Relaxed structures: CuAlCl4

In CuAlCl4, every Cu atom was replaced by Li or Ag. Each began in the structure of CuAlCl4, and the atoms and the lattice relaxed within its symmetry.

CuAlCl4 (P-42c), relaxed in PBE (SIESTA):
{"group": "P-42c", "cell": {"a": 5.589, "c": 9.946}, "sites": [["Al", "2b", 0, 0.5, 0.75], ["Cl", "8n", 0.234, 0.2733, 0.6266], ["Cu", "2e", 0, 0, 0]]}

LiAlCl4 (P-42c), relaxed in PBEsol (VASP):
{"group": "P-42c", "cell": {"a": 5.658, "c": 9.917}, "sites": [["Al", "2b", 0, 0.5, 0.75], ["Cl", "8n", 0.2227, 0.2798, 0.6268], ["Li", "2e", 0, 0, 0]]}

LiAlCl4 (P-42c), relaxed in PBE (SIESTA):
{"group": "P-42c", "cell": {"a": 5.833, "c": 9.806}, "sites": [["Al", "2b", 0, 0.5, 0.75], ["Cl", "8n", 0.2236, 0.2822, 0.6255], ["Li", "2e", 0, 0, 0]]}

AgAlCl4 (P-42c), relaxed in r2SCAN (VASP):
{"group": "P-42c", "cell": {"a": 5.733, "c": 10.676}, "sites": [["Ag", "2e", 0, 0, 0], ["Al", "2b", 0, 0.5, 0.75], ["Cl", "8n", 0.2296, 0.2914, 0.637]]}

AgAlCl4 (P-42c), relaxed in PBE (SIESTA):
{"group": "P-42c", "cell": {"a": 5.92, "c": 10.559}, "sites": [["Ag", "2e", 0, 0, 0], ["Al", "2b", 0, 0.5, 0.75], ["Cl", "8n", 0.2299, 0.294, 0.6349]]}
